Relaxed structures: Mg3Y3Pt2Al

One point defect at a time was put into Mg3Y3Pt2Al: Mg-on-Al antisite; Y vacancy; Pt vacancy. The perfect cell has 54 atoms. Its lattice was held, and the atoms relaxed.

Mg3Y3Pt2Al (P31m), relaxed in r2SCAN:
{"group": "P31m", "cell": {"a": 7.484, "c": 4.08}, "sites": [["Al", "1a", 0, 0, 0.0001], ["Mg", "3c", 0, 0.2537, 0.5], ["Pt", "2b", "1/3", "2/3", 0.4997], ["Y", "3c", 0, 0.5793, 0.0001]]}

Mg3Y3Pt2Al (P31m), relaxed in PBEsol:
{"group": "P31m", "cell": {"a": 7.425, "c": 4.045}, "sites": [["Al", "1a", 0, 0, 0.0001], ["Mg", "3c", 0, 0.7445, 0.5], ["Pt", "2b", "1/3", "2/3", 0.5002], ["Y", "3c", 0, 0.4203, 0.9999]]}

A neutral Mg-on-Al antisite in Mg3Y3Pt2Al (P31m), 54-atom cell, relaxed in r2SCAN:
{"group": "R3m", "cell": {"a": 12.962, "c": 24.482}, "sites": [["Al", "3a", 0, 0, 0.163], ["Al", "3a", 0, 0, 0.332], ["Al", "3a", 0, 0, 0.5002], ["Al", "3a", 0, 0, 0.6678], ["Al", "3a", 0, 0, 0.8369], ["Mg", "3a", 0, 0, 0.0004], ["Mg", "9b", 0.1662, 0.0831, 0.4166], ["Mg", "9b", 0.1662, 0.0831, 0.2479], ["Mg", "9b", 0.1676, 0.0838, 0.5836], ["Mg", "9b", 0.1678, 0.0839, 0.7513], ["Mg", "9b", 0.1754, 0.0877, 0.0841], ["Mg", "9b", 0.1754, 0.0877, 0.9165], ["Pt", "18c", 0.0003, 0.3352, 0.9163], ["Pt", "18c", 0.0004, 0.3354, 0.0836], ["Y", "9b", 0.0453, 0.5226, 0.6663], ["Y", "9b", 0.0518, 0.5259, 0.8328], ["Y", "9b", 0.0529, 0.5265, 0.9998], ["Y", "9b", 0.0538, 0.5269, 0.3339], ["Y", "9b", 0.0549, 0.5275, 0.5015], ["Y", "9b", 0.055, 0.5275, 0.1659]]}

A neutral Mg-on-Al antisite in Mg3Y3Pt2Al (P31m), 54-atom cell, relaxed in PBEsol:
{"group": "R3m", "cell": {"a": 12.861, "c": 24.27}, "sites": [["Al", "3a", 0, 0, 0.1634], ["Al", "3a", 0, 0, 0.3322], ["Al", "3a", 0, 0, 0.5004], ["Al", "3a", 0, 0, 0.6675], ["Al", "3a", 0, 0, 0.8363], ["Mg", "3a", 0, 0, 0.0003], ["Mg", "9b", 0.1676, 0.0838, 0.2481], ["Mg", "9b", 0.1677, 0.0839, 0.4168], ["Mg", "9b", 0.1691, 0.0846, 0.7511], ["Mg", "9b", 0.1692, 0.0846, 0.5836], ["Mg", "9b", 0.176, 0.088, 0.9164], ["Mg", "9b", 0.1761, 0.088, 0.0841], ["Pt", "18c", 0.0004, 0.3351, 0.9163], ["Pt", "18c", 0.0005, 0.3352, 0.0835], ["Y", "9b", 0.0458, 0.5229, 0.6663], ["Y", "9b", 0.0522, 0.5261, 0.8329], ["Y", "9b", 0.0534, 0.5267, 0.9999], ["Y", "9b", 0.0539, 0.527, 0.3338], ["Y", "9b", 0.055, 0.5275, 0.166], ["Y", "9b", 0.0551, 0.5275, 0.5013]]}

A neutral Pt vacancy in Mg3Y3Pt2Al (P31m), 54-atom cell, relaxed in r2SCAN:
{"group": "R3", "cell": {"a": 12.962, "c": 24.482}, "sites": [["Al", "9b", 0.0006, 0.6636, 0.9998], ["Al", "9b", 0.0021, 0.6669, 0.8335], ["Mg", "9b", 0.1669, 0.7502, 0.7486], ["Mg", "9b", 0.1678, 0.7488, 0.0838], ["Mg", "9b", 0.1686, 0.7526, 0.9168], ["Mg", "9b", 0.1692, 0.7548, 0.2493], ["Mg", "9b", 0.1697, 0.7495, 0.4175], ["Mg", "9b", 0.1698, 0.7534, 0.5839], ["Pt", "3a", 0, 0, 0.0836], ["Pt", "3a", 0, 0, 0.4164], ["Pt", "3a", 0, 0, 0.5825], ["Pt", "3a", 0, 0, 0.75], ["Pt", "3a", 0, 0, 0.9175], ["Pt", "9b", 0.0001, 0.3324, 0.75], ["Pt", "9b", 0.0059, 0.3378, "11/12"], ["Y", "9b", 0.0522, 0.1978, 0.1617], ["Y", "9b", 0.0522, 0.1984, 0.3381], ["Y", "9b", 0.0527, 0.1918, 0.666], ["Y", "9b", 0.0534, 0.1926, 0.834], ["Y", "9b", 0.0538, 0.1939, 0.5001], ["Y", "9b", 0.0543, 0.1943, 0.0002]]}

A neutral Pt vacancy in Mg3Y3Pt2Al (P31m), 54-atom cell, relaxed in PBEsol:
{"group": "R3", "cell": {"a": 12.861, "c": 24.27}, "sites": [["Al", "9b", 0.001, 0.6636, 0.333], ["Al", "9b", 0.0026, 0.667, 0.1669], ["Mg", "9b", 0.1682, 0.7508, 0.0817], ["Mg", "9b", 0.169, 0.7496, 0.4173], ["Mg", "9b", 0.1705, 0.7551, 0.5827], ["Mg", "9b", 0.1708, 0.7538, 0.9172], ["Mg", "9b", 0.1709, 0.7501, 0.751], ["Mg", "9b", 0.1713, 0.7515, 0.2501], ["Pt", "3a", 0, 0, 0.0835], ["Pt", "3a", 0, 0, 0.2508], ["Pt", "3a", 0, 0, 0.4164], ["Pt", "3a", 0, 0, 0.7502], ["Pt", "3a", 0, 0, 0.9158], ["Pt", "9b", 0.0002, 0.3325, 0.0834], ["Pt", "9b", 0.0055, 0.3376, 0.25], ["Y", "9b", 0.0524, 0.1979, 0.495], ["Y", "9b", 0.0527, 0.1987, 0.6715], ["Y", "9b", 0.053, 0.1919, 0.9993], ["Y", "9b", 0.0539, 0.193, 0.1675], ["Y", "9b", 0.0544, 0.1943, 0.8335], ["Y", "9b", 0.0548, 0.1948, 0.3333]]}
